Relaxed structures: TaNbC2

In TaNbC2, one C atom in 14 was replaced by B, O or P. All runs used one cell of 28 atoms, in which the atoms and the lattice relaxed.

TaNbC2 (R-3m), relaxed in r2SCAN (VASP):
{"group": "R-3m", "cell": {"a": 3.164, "c": 15.509}, "sites": [["C", "6c", 0, 0, 0.2515], ["Nb", "3b", 0, 0, 0.5], ["Ta", "3a", 0, 0, 0]]}

B substituting for C in TaNbC2 (R-3m), 1 in 14, relaxed in r2SCAN (VASP):
{"group": "R3", "cell": {"a": 8.386, "c": 15.543}, "sites": [["B", "3a", 0, 0, 0.1785], ["C", "3a", 0, 0, 0.68], ["C", "9b", 0.0468, 0.8097, 0.8436], ["C", "9b", 0.0487, 0.81, 0.3467], ["C", "9b", 0.1429, 0.4276, 0.6799], ["C", "9b", 0.1434, 0.4299, 0.1772], ["Nb", "3a", 0, 0, 0.9291], ["Nb", "9b", 0.0475, 0.8087, 0.5952], ["Nb", "9b", 0.1427, 0.4267, 0.9284], ["Ta", "3a", 0, 0, 0.4278], ["Ta", "9b", 0.0488, 0.8099, 0.095], ["Ta", "9b", 0.1427, 0.4286, 0.4288]]}

O substituting for C in TaNbC2 (R-3m), 1 in 14, relaxed in r2SCAN (VASP):
{"group": "R3", "cell": {"a": 8.374, "c": 15.555}, "sites": [["C", "3a", 0, 0, 0.3198], ["C", "9b", 0.0484, 0.2376, 0.9862], ["C", "9b", 0.0505, 0.2412, 0.4898], ["C", "9b", 0.1424, 0.7168, 0.8223], ["C", "9b", 0.1447, 0.7159, 0.3206], ["Nb", "3a", 0, 0, 0.0721], ["Nb", "9b", 0.0464, 0.2504, 0.7318], ["Nb", "9b", 0.141, 0.7109, 0.0727], ["O", "3a", 0, 0, 0.8259], ["Ta", "3a", 0, 0, 0.5712], ["Ta", "9b", 0.0455, 0.2376, 0.2366], ["Ta", "9b", 0.1298, 0.7114, 0.577]]}

O substituting for C in TaNbC2 (R-3m), 1 in 14, relaxed in PBEsol (VASP):
{"group": "R3", "cell": {"a": 8.318, "c": 15.45}, "sites": [["C", "3a", 0, 0, 0.1084], ["C", "9b", 0.0492, 0.8111, 0.7743], ["C", "9b", 0.0498, 0.8092, 0.2732], ["C", "9b", 0.1426, 0.4258, 0.6059], ["C", "9b", 0.1438, 0.4288, 0.1086], ["Nb", "3a", 0, 0, 0.3567], ["Nb", "9b", 0.045, 0.8079, 0.0226], ["Nb", "9b", 0.1311, 0.4172, 0.3628], ["O", "3a", 0, 0, 0.6032], ["Ta", "3a", 0, 0, 0.8572], ["Ta", "9b", 0.0457, 0.798, 0.5189], ["Ta", "9b", 0.1416, 0.4289, 0.8585]]}

P substituting for C in TaNbC2 (R-3m), 1 in 14, relaxed in r2SCAN (VASP):
{"group": "R3", "cell": {"a": 8.464, "c": 15.679}, "sites": [["C", "3a", 0, 0, 0.0338], ["C", "9b", 0.0463, 0.2368, 0.2045], ["C", "9b", 0.0522, 0.2364, 0.6994], ["C", "9b", 0.143, 0.7127, 0.5369], ["C", "9b", 0.1491, 0.7187, 0.0358], ["Nb", "3a", 0, 0, 0.786], ["Nb", "9b", 0.0456, 0.2552, 0.446], ["Nb", "9b", 0.1445, 0.7113, 0.7849], ["P", "3a", 0, 0, 0.535], ["Ta", "3a", 0, 0, 0.2851], ["Ta", "9b", 0.0447, 0.2348, 0.9534], ["Ta", "9b", 0.1254, 0.7119, 0.2924]]}

P substituting for C in TaNbC2 (R-3m), 1 in 14, relaxed in PBEsol (VASP):
{"group": "R3", "cell": {"a": 8.407, "c": 15.568}, "sites": [["C", "3a", 0, 0, 0.6798], ["C", "9b", 0.0462, 0.8095, 0.8443], ["C", "9b", 0.0527, 0.8161, 0.3444], ["C", "9b", 0.1428, 0.4297, 0.177], ["C", "9b", 0.1494, 0.43, 0.6815], ["Nb", "3a", 0, 0, 0.9291], ["Nb", "9b", 0.0452, 0.8106, 0.5959], ["Nb", "9b", 0.1258, 0.4106, 0.9348], ["P", "3a", 0, 0, 0.1796], ["Ta", "3a", 0, 0, 0.428], ["Ta", "9b", 0.0477, 0.794, 0.0888], ["Ta", "9b", 0.1433, 0.4313, 0.4278]]}
